Relaxed structures: WMoO6

The Mo and W atoms of WMoO6 were arranged in different patterns on the sites that they share. All patterns used one cell of 16 atoms with 4 of these sites, and the atoms and the lattice relaxed.

WMoO6 (P4/mmm), P4/mmm order with 67% unlike pairs, relaxed in PBEsol (Quantum ESPRESSO):
{"group": "P4/mmm", "cell": {"a": 5.371, "c": 3.798}, "sites": [["Mo", "1c", 0.5, 0.5, 0], ["O", "1b", 0, 0, 0.5], ["O", "1d", 0.5, 0.5, 0.5], ["O", "4j", 0.2508, 0.2508, 0], ["W", "1a", 0, 0, 0]]}

WMoO6 (P4/mmm), P4/mmm order with 67% unlike pairs, relaxed in PBE (VASP):
{"group": "P4/mmm", "cell": {"a": 5.407, "c": 3.823}, "sites": [["Mo", "1c", 0.5, 0.5, 0], ["O", "1b", 0, 0, 0.5], ["O", "1d", 0.5, 0.5, 0.5], ["O", "4j", 0.2508, 0.2508, 0], ["W", "1a", 0, 0, 0]]}

WMoO6 (P4/mmm), P4/mmm order with 33% unlike pairs, relaxed in PBEsol (Quantum ESPRESSO):
{"group": "P4/mmm", "cell": {"a": 3.799, "c": 7.595}, "sites": [["Mo", "1a", 0, 0, 0], ["O", "2e", 0, 0.5, 0.5], ["O", "2f", 0, 0.5, 0], ["O", "2g", 0, 0, 0.2492], ["W", "1b", 0, 0, 0.5]]}

WMoO6 (P4/mmm), P4/mmm order with 33% unlike pairs, relaxed in PBE (VASP):
{"group": "P4/mmm", "cell": {"a": 3.824, "c": 7.646}, "sites": [["Mo", "1a", 0, 0, 0], ["O", "2e", 0, 0.5, 0.5], ["O", "2f", 0, 0.5, 0], ["O", "2g", 0, 0, 0.2492], ["W", "1b", 0, 0, 0.5]]}
